Hf5SSe9 (P3m1)

The starting structure is that of HfSe2 (P-3m1), with 1/10 of the Se replaced by S in one ordered arrangement.

Method
r2SCAN+D3(BJ): meta-GGA DFT (our DFT code), gave the structure
HSE06+D3(BJ): hybrid DFT (VASP), at the r2SCAN+D3(BJ) geometry
rVV10: plane-wave DFT (our DFT code), relaxed for itself

Computing times, on virtual CPUs of a shared AMD EPYC server
Method | k-points | One run
r2SCAN+D3(BJ) (our DFT code) | 10×10×1 | 92 s on 2 CPUs
rVV10 (our DFT code) | 10×10×1 | 76 s on 2 CPUs
r2SCAN (our DFT code) | 10×10×1 | 68 s on 2 CPUs
HLE17 (VASP) | 10×10×1 | not given
HISS+SOC (our DFT code) | 6×6×1 | 7.2 min on 16 CPUs
HSE06+D3(BJ) (VASP) | 6×6×1 | not given
One run is the wall time to compute the 15-atom cell from scratch, at fixed geometry with those k-points, plus any analysis of its bands, orbitals and charges, which differs between methods.

The formation energy's elemental references include the S8 molecule.

Structure
The crystal is trigonal (P3m1). Its primitive cell in fractional coordinates:
a, b, c = 3.739, 3.739, 30.884 Å; α, β, γ = 90°, 90°, 120°
S 0.3333 0.6667 0.248
Se 0.6667 0.3333 0.1526
Se 0.3333 0.6667 0.0522
Se 0.6667 0.3333 0.347
Se 0.6667 0.3333 0.5484
Se 0.3333 0.6667 0.4482
Se 0.6667 0.3333 0.7497
Se 0.3333 0.6667 0.6495
Se 0.6667 0.3333 0.9511
Se 0.3333 0.6667 0.8509
Hf 0 0 0.0017
Hf 0 0 0.2039
Hf 0 0 0.3976
Hf 0 0 0.5989
Hf 0 0 0.8003

Properties
Property | r2SCAN+D3(BJ) | HSE06+D3(BJ) | rVV10
Band gap (eV) | 0.78 | 1.14 | 0.46
Formation energy (eV/atom) | −1.586 | n/a | −1.318
Volume per atom (Å³) | 24.92 | n/a | 25.46
Bulk modulus (GPa) | 35 | n/a | 36
Harmonic-mean electron mass (m_e) | 0.499 | n/a | n/a
Harmonic-mean hole mass (m_e) | 0.29 | n/a | n/a

In r2SCAN+D3(BJ) the gap is indirect; the valence edge is mainly Se p; the conduction edge is mainly Hf d.

Stability
At 0 K, rVV10 finds no imaginary vibration at the zone centre.